Relaxed structures: WReB

Films of WReB with (110) faces were cut to different thicknesses. Each has the bulk's composition, and bare surfaces. Indices refer to the conventional cell of the ordered crystal (Fmmm). On the tetragonal axes of the simpler crystal in which W and Re aren't told apart, (110) is of the type {112}. The in-plane lattice was held at the bulk's, and all atoms relaxed.

WReB (Fmmm), relaxed in PBE (Quantum ESPRESSO):
{"group": "Fmmm", "cell": {"a": 4.71, "b": 7.805, "c": 7.848}, "sites": [["B", "8f", 0.25, 0.25, 0.25], ["Re", "8i", 0, 0, 0.3301], ["W", "8h", 0, 0.1676, 0]]}

The (110) surface of WReB (Fmmm), 4.0 Å film, relaxed in PBE (Quantum ESPRESSO):
12
Lattice="7.8479 0 0 0 4.5581 0 0 0 16.3691" pbc="T T F"
W 3.924 2.369 6.871
Re 1.413 1.212 7.237
Re 6.435 1.212 7.237
B 2.008 3.582 7.172
B 5.84 3.582 7.172
W 3.924 0.106 8.159
W 0 3.543 8.21
Re 2.511 2.437 9.132
Re 5.337 2.437 9.132
B 1.916 0.067 9.197
B 5.932 0.067 9.197
W 0 1.279 9.498

The (110) surface of WReB (Fmmm), 6.1 Å film, relaxed in PBE (Quantum ESPRESSO):
18
Lattice="7.8479 0 0 0 4.5581 0 0 0 18.386" pbc="T T F"
W 3.924 2.401 6.656
B 1.972 3.516 7.202
B 5.876 3.516 7.202
Re 1.354 1.21 7.337
Re 6.494 1.21 7.337
W 3.924 0.144 7.86
W 0 3.52 8.36
B 1.95 0.153 9.193
B 5.898 0.153 9.193
Re 2.637 2.432 9.193
Re 5.211 2.432 9.193
W 0 1.345 10.026
W 3.924 0.163 10.526
Re 1.354 3.655 11.049
Re 6.494 3.655 11.049
B 1.972 1.349 11.184
B 5.876 1.349 11.184
W 3.924 2.464 11.73

The (110) surface of WReB (Fmmm), 8.1 Å film, relaxed in PBE (Quantum ESPRESSO):
24
Lattice="7.8479 0 0 0 4.5581 0 0 0 20.4029" pbc="T T F"
W 3.924 2.388 6.676
B 1.996 3.527 7.222
B 5.852 3.527 7.222
Re 1.383 1.269 7.337
Re 6.465 1.269 7.337
W 3.924 0.119 7.85
W 0 3.532 8.271
B 1.958 0.063 9.154
B 5.89 0.063 9.154
Re 2.627 2.386 9.269
Re 5.221 2.386 9.269
W 0 1.324 9.851
W 3.924 0.198 10.552
Re 1.297 3.695 11.134
Re 6.551 3.695 11.134
B 1.966 1.46 11.249
B 5.882 1.46 11.249
W 3.924 2.549 12.132
W 0 1.404 12.553
Re 2.541 0.254 13.066
Re 5.307 0.254 13.066
B 1.928 2.554 13.181
B 5.92 2.554 13.181
W 0 3.693 13.727
